Computed properties of HfMn2Pt9 (P4/mmm)

The starting structure is a calculated one from the Alexandria database (agm005843255).

Structure relaxed by r2SCAN in our DFT code. Relaxed separately: PBEsol (our DFT code), the machine-learned potential PET-OMat-S and the hybrid HSE06 (our DFT code).

Computing times, on virtual CPUs of a shared AMD EPYC server
Method | k-points | One run
r2SCAN (our DFT code) | 8×8×3 | 54 s on 4 CPUs
r2SCAN (VASP) | 8×8×3 | not given
PBEsol (our DFT code) | 8×8×3 | 50 s on 2 CPUs
r2SCAN+rVV10 (our DFT code) | 8×8×3 | 39 s on 2 CPUs
HSE06 (our DFT code) | 8×8×3 | 70 s on 16 CPUs
PET-OMat-S | n/a | under 1 s on 1 CPU
PBEsol+DMFT (w2dynamics) | 10×10×4 | not given
One run is the wall time to compute the 12-atom cell from scratch, at fixed geometry with those k-points, plus any analysis of its bands, orbitals and charges, which differs between methods. DMFT's k-points and times are for primitive cells, which can have fewer atoms, and one run covers its bands and all the iterations of its loop.

r2SCAN tends to overstate a metal's moments. The formation energy's elemental references include antiferromagnetic fcc Mn. HSE06 tends to make a metal's bands too wide and its moments too large, so a GGA is often nearer to measurement. The density of states is a broadened average over interpolated bands, and can be 20% or more from the value at the Fermi level itself. Bulk HfMn2Pt9 was computed with parallel spins. At its relaxed geometry under PBEsol, the lower of two antiparallel starts ends within 15 meV per magnetic atom, so the true order is left open.

Method | Formation energy (eV/atom) | Bulk modulus (GPa) | Density of states within 0.4 eV of E_F (states/eV per atom) | Shear modulus (GPa)
r2SCAN | −0.731 | n/a | 0.64 | n/a
PBEsol | −0.572 | 250 | 0.67 | 101
PET-OMat-S | −0.615 | 193 | n/a | 79
HSE06 | −0.826 | n/a | 0.47 | n/a

At 0 K, PBEsol finds no imaginary vibration at the zone centre.

The crystal is tetragonal (P4/mmm). Its primitive cell in POSCAR format:
HfMn2Pt9
1.0
3.9483 0 0
0 3.9483 0
0 0 11.8111
Mn Hf Pt
2 1 9
Direct
0 0 0.3384
0 0 0.6616
0 0 0
0.5 0.5 0
0 0.5 0.5
0.5 0 0.5
0.5 0.5 0.3349
0.5 0.5 0.6651
0 0.5 0.17
0 0.5 0.83
0.5 0 0.17
0.5 0 0.83